Relaxed structures: RbScIn2Cl6

One point defect at a time was put into RbScIn2Cl6: In vacancy (site 1 of 2); In vacancy (site 2 of 2); Cl interstitial. The perfect cell has 30 atoms. Its lattice was held, and the atoms relaxed.

A neutral In vacancy (site 1 of 2) in RbScIn2Cl6 (R3), 30-atom cell, spin-polarized, relaxed in PBEsol:
29
Lattice="7.5976 0 0 -3.7988 6.5797 0 0 0 18.9396" pbc="T T T"
In 3.799 2.193 0.937
Cl -1.182 2.787 1.777
Cl 1.976 4.163 1.777
Cl -0.794 6.209 1.777
In 0 0 3.055
Sc 0 4.386 3.415
Cl 0.756 2.446 4.642
Cl -2.058 4.702 4.642
Cl 1.302 6.011 4.642
Rb 3.799 2.193 5.95
Cl 2.054 0.475 8.19
Cl 6.159 1.542 8.19
Cl 3.183 4.563 8.19
In 0 4.386 8.91
Sc 0 0 9.533
In 3.799 2.193 10.097
Cl 0.616 1.997 10.91
Cl -2.377 5.048 10.91
Cl 1.762 6.115 10.91
Rb 0 4.386 13.021
Cl 3.163 0.197 15.137
Cl 5.846 2.64 15.137
Cl 2.388 3.742 15.137
Rb 0 0 15.881
Sc 3.799 2.193 16.318
Cl 5.134 0.768 18.001
Cl 1.897 1.749 18.001
Cl 4.366 4.062 18.001
In 0 4.386 18.313

A neutral In vacancy (site 2 of 2) in RbScIn2Cl6 (R3), 30-atom cell, spin-polarized, relaxed in PBEsol:
29
Lattice="7.5976 0 0 -3.7988 6.5797 0 0 0 18.9396" pbc="T T T"
In 3.758 2.2 0.569
Cl 1.973 3.974 1.913
Cl -0.697 6.358 1.934
Cl -1.452 2.833 1.979
Rb 3.76 6.578 2.773
Sc -0.04 4.394 3.345
Cl 0.594 2.516 4.829
Cl 1.288 5.867 4.828
Cl -1.963 4.808 4.851
Rb 3.778 2.199 5.611
In -0.019 4.39 7.171
Cl 2.047 0.468 8.077
Cl 6.164 1.54 8.078
Cl 3.174 4.571 8.08
Sc 7.595 0 9.368
In 3.798 2.194 9.945
Cl 0.766 1.803 10.965
Cl -2.62 5.016 10.966
Cl 1.857 6.343 10.971
Rb 0 4.385 12.652
In -3.794 6.578 13.195
Cl 3.175 0.191 14.796
Cl 5.862 2.665 14.816
Cl 2.375 3.763 14.801
Sc 3.796 2.204 16.035
In -0.001 4.405 16.863
Cl 5.041 0.716 17.699
Cl 1.861 1.851 17.67
Cl 4.441 4.034 17.698

A neutral Cl interstitial in RbScIn2Cl6 (R3), 30-atom cell, spin-polarized, relaxed in PBEsol:
31
Lattice="7.5976 0 0 -3.7988 6.5797 0 0 0 18.9396" pbc="T T T"
In 3.787 1.986 1.42
Cl 2.125 4.64 1.842
Cl -0.504 2.127 1.864
Cl -1.344 5.716 1.873
Sc 0.072 4.159 3.158
In 3.882 6.35 3.775
Cl 1.267 2.584 4.701
Cl -1.888 3.885 4.686
Cl 0.846 5.954 4.714
Rb 3.847 1.945 6.328
In 0.057 4.135 7.036
Cl 6.348 1.413 8.238
Cl 2.117 0.044 8.343
Cl 3.068 4.417 8.281
Sc 3.802 6.374 9.58
In 3.745 1.991 10.27
Cl 0.813 1.653 11.082
Cl 1.78 6.215 11.082
Cl -2.752 4.779 11.234
Rb -0.036 4.232 12.805
In 3.685 6.479 13.417
Cl 3.613 1.289 14.217
Cl 2.244 4.272 15.219
Cl -2.199 4.684 15.255
Cl -0.975 1.809 15.794
Sc 4.093 2.542 16.169
In 0.022 4.132 16.846
Cl 4.206 0.227 17.536
Cl 2.073 2.538 17.853
Cl 5.199 3.537 18.252
Rb 3.728 6.478 18.313
